Crystal record: B4P3N (P-43m)

B4P3N was built from BN (F-43m) by replacing 75% of the N by P in an ordered pattern.

Structure relaxed by PBE in the program Quantum ESPRESSO. Also run on that structure: G0W0@PBE (VASP). Relaxed separately: the machine-learned potential PET-MAD-S 1.6 and SCAN (VASP).

Computing times, on virtual CPUs of a shared server
Method | k-points | One run
PBE (Quantum ESPRESSO) | 7×7×7 | 2.5 min on 1 CPU
SCAN (VASP) | 7×7×7 | not given
PBE0 (VASP) | 4×4×4 | not given
G0W0@PBE (VASP) | 3×3×3 | not given
PET-MAD-S 1.6 | n/a | under 1 s on 1 CPU
One run is the wall time to compute the 8-atom cell from scratch, at fixed geometry with those k-points, plus any analysis of its bands, orbitals and charges, which differs between methods.

The G0W0@PBE gap is rough, as its k-mesh is coarse. The formation energy's elemental references include orthorhombic P.

The crystal is cubic, P-43m (No. 215), with a = 4.339 Å. Its sites are B 4e (0.273, 0.273, 0.273); P 3d (0, 0, 1/2); N 1b (1/2, 1/2, 1/2). B has 1 N at 1.71 and 3 P at 1.94 Å.

Band gap (eV): PBE gives 0.62, G0W0@PBE gives 1.36, SCAN gives 0.75
Formation energy (eV/atom): PBE gives −0.280, PET-MAD-S 1.6 gives −0.337, SCAN gives −0.365
Volume per atom (Å³): PBE gives 10.21, PET-MAD-S 1.6 gives 10.17, SCAN gives 10.07
Bulk modulus (GPa): PBE gives 186, PET-MAD-S 1.6 gives 190
Harmonic-mean electron mass (m_e): PBE gives 0.469, SCAN gives 0.441
Harmonic-mean hole mass (m_e): PBE gives 0.28, SCAN gives 0.28

In PBE the gap is direct in this ordered cell; the valence edge is mainly P p and B p; the conduction edge is mainly B p and N s. The tight-binding model GFN1-xTB disagrees on the harmonic-mean electron mass, giving 0.923 m_e. The hybrid PBE0 in the program VASP disagrees on the band gap, giving 2.09 eV.

At 0 K, PBE finds no imaginary vibration at the zone centre. Its PBE energy of mixing from BN and BP in the F-43m structure is +344 meV/atom.